Co3Ti2Si4 (P-3m1)

This crystal was derived from Co3V2Si4 (P-3m1; itself made from CoSi2 by substitution) by replacing V by Ti.

Structure relaxed by PBEsol in the program VASP. Also run on that structure: r2SCAN (VASP). Relaxed separately: the machine-learned potential MACE-MPA-0.

Computing times, on virtual CPUs of a shared server
Method | k-points | One run
PBEsol (VASP) | 10×10×3 | 2.4 min on 1 CPU
r2SCAN (VASP) | 10×10×3 | 4.2 min on 2 CPUs
MACE-MPA-0 | n/a | under 1 s on 1 CPU
One run is the wall time to compute the 9-atom cell from scratch, at fixed geometry with those k-points, plus any analysis of its bands, orbitals and charges, which differs between methods.

The density of states is a broadened average over interpolated bands, and can be 20% or more from the value at the Fermi level itself. The properties listed below are for a state with no moment on Co.

The crystal is trigonal (P-3m1). Its primitive cell in fractional coordinates:
a, b, c = 3.833, 3.833, 9.641 Å; α, β, γ = 90°, 90°, 120°
Si 0.6667 0.3333 0.5763
Si 0 0 0.7413
Si 0 0 0.2587
Si 0.3333 0.6667 0.4237
Ti 0.3333 0.6667 0.9027
Ti 0.6667 0.3333 0.0973
Co 0.6667 0.3333 0.8141
Co 0 0 0.5
Co 0.3333 0.6667 0.1859

Formation energy (eV/atom): PBEsol gives −0.481, MACE-MPA-0 gives −0.409
Volume per atom (Å³): PBEsol gives 13.63, MACE-MPA-0 gives 14.04
Bulk modulus (GPa): MACE-MPA-0 gives 155
Density of states at E_F (states/eV per atom): PBEsol gives 0.70, r2SCAN gives 0.63

It has no band gap in PBEsol, and the states at the Fermi level are mainly Ti d and Co d.

At 0 K, MACE-MPA-0 finds no imaginary vibration in a supercell of 36 atoms.